Relaxed structures: HfTeSe

Biaxial strain was applied to HfTeSe in the (100) plane. Positive strain is tensile. Indices refer to the conventional cell of the ordered crystal (C2/m). On the hexagonal axes of the simpler crystal in which Te and Se aren't told apart, (100) is of the type {0001}. The atoms and the rest of the lattice relaxed, so that the only stress is the imposed one.

HfTeSe (C2/m), relaxed in optB88-vdW (CP2K):
{"group": "C2/m", "cell": {"a": 14.566, "b": 3.885, "c": 6.706, "beta": 114.78}, "sites": [["Hf", "4i", 0.2499, 0.5, 0.7409], ["Se", "4i", 0.1348, 0.5, 0.3077], ["Te", "4i", 0.113, 0, 0.7949]]}

HfTeSe (C2/m), -1.5% biaxial strain in the (100) plane, relaxed in r2SCAN+D3(BJ) (our DFT code):
{"group": "C2/m", "cell": {"a": 14.536, "b": 3.813, "c": 6.581, "beta": 114.59}, "sites": [["Hf", "4i", 0.2498, 0.5, 0.7416], ["Se", "4i", 0.1343, 0.5, 0.3062], ["Te", "4i", 0.1127, 0, 0.7934]]}

HfTeSe (C2/m), -1.5% biaxial strain in the (100) plane, relaxed in rVV10 (our DFT code):
{"group": "C2/m", "cell": {"a": 14.577, "b": 3.85, "c": 6.65, "beta": 114.86}, "sites": [["Hf", "4i", 0.2498, 0.5, 0.7412], ["Se", "4i", 0.1317, 0.5, 0.3033], ["Te", "4i", 0.1102, 0, 0.7911]]}

HfTeSe (C2/m), -0.75% biaxial strain in the (100) plane, relaxed in r2SCAN+D3(BJ) (our DFT code):
{"group": "C2/m", "cell": {"a": 14.52, "b": 3.842, "c": 6.632, "beta": 114.89}, "sites": [["Hf", "4i", 0.2498, 0.5, 0.7412], ["Se", "4i", 0.1347, 0.5, 0.3063], ["Te", "4i", 0.1133, 0, 0.7936]]}

HfTeSe (C2/m), -0.75% biaxial strain in the (100) plane, relaxed in rVV10 (our DFT code):
{"group": "C2/m", "cell": {"a": 14.551, "b": 3.879, "c": 6.7, "beta": 115.18}, "sites": [["Hf", "4i", 0.2499, 0.5, 0.7409], ["Se", "4i", 0.1321, 0.5, 0.3034], ["Te", "4i", 0.1107, 0, 0.7913]]}

HfTeSe (C2/m), +0.75% biaxial strain in the (100) plane, relaxed in r2SCAN+D3(BJ) (our DFT code):
{"group": "C2/m", "cell": {"a": 14.491, "b": 3.9, "c": 6.731, "beta": 115.49}, "sites": [["Hf", "4i", 0.2498, 0.5, 0.7404], ["Se", "4i", 0.1357, 0.5, 0.3066], ["Te", "4i", 0.1144, 0, 0.7941]]}

HfTeSe (C2/m), +0.75% biaxial strain in the (100) plane, relaxed in rVV10 (our DFT code):
{"group": "C2/m", "cell": {"a": 14.5, "b": 3.938, "c": 6.801, "beta": 115.82}, "sites": [["Hf", "4i", 0.2498, 0.5, 0.7403], ["Se", "4i", 0.1329, 0.5, 0.3035], ["Te", "4i", 0.1117, 0, 0.7916]]}

HfTeSe (C2/m), +1.5% biaxial strain in the (100) plane, relaxed in r2SCAN+D3(BJ) (our DFT code):
{"group": "C2/m", "cell": {"a": 14.472, "b": 3.929, "c": 6.781, "beta": 115.77}, "sites": [["Hf", "4i", 0.2498, 0.5, 0.74], ["Se", "4i", 0.1362, 0.5, 0.3068], ["Te", "4i", 0.115, 0, 0.7945]]}

HfTeSe (C2/m), +1.5% biaxial strain in the (100) plane, relaxed in rVV10 (our DFT code):
{"group": "C2/m", "cell": {"a": 14.471, "b": 3.967, "c": 6.852, "beta": 116.09}, "sites": [["Hf", "4i", 0.2498, 0.5, 0.7399], ["Se", "4i", 0.1333, 0.5, 0.3038], ["Te", "4i", 0.1122, 0, 0.792]]}

HfTeSe (C2/m), +1.5% biaxial strain in the (100) plane, relaxed in optB88-vdW (CP2K):
{"group": "C2/m", "cell": {"a": 14.515, "b": 3.943, "c": 6.806, "beta": 115.46}, "sites": [["Hf", "4i", 0.2497, 0.5, 0.7401], ["Se", "4i", 0.1355, 0.5, 0.3074], ["Te", "4i", 0.1138, 0, 0.7949]]}

HfTeSe (C2/m), +1.5% biaxial strain in the (100) plane, other dimensions held, relaxed in r2SCAN+D3(BJ) (our DFT code):
{"group": "C2/m", "cell": {"a": 14.549, "b": 3.929, "c": 6.782, "beta": 115.56}, "sites": [["Hf", "4i", 0.2498, 0.5, 0.74], ["Se", "4i", 0.1369, 0.5, 0.3077], ["Te", "4i", 0.1158, 0, 0.7955]]}

HfTeSe (C2/m), +1.5% biaxial strain in the (100) plane, other dimensions held, relaxed in rVV10 (our DFT code):
{"group": "C2/m", "cell": {"a": 14.565, "b": 3.967, "c": 6.852, "beta": 115.82}, "sites": [["Hf", "4i", 0.2498, 0.5, 0.74], ["Se", "4i", 0.1343, 0.5, 0.3051], ["Te", "4i", 0.1131, 0, 0.7932]]}
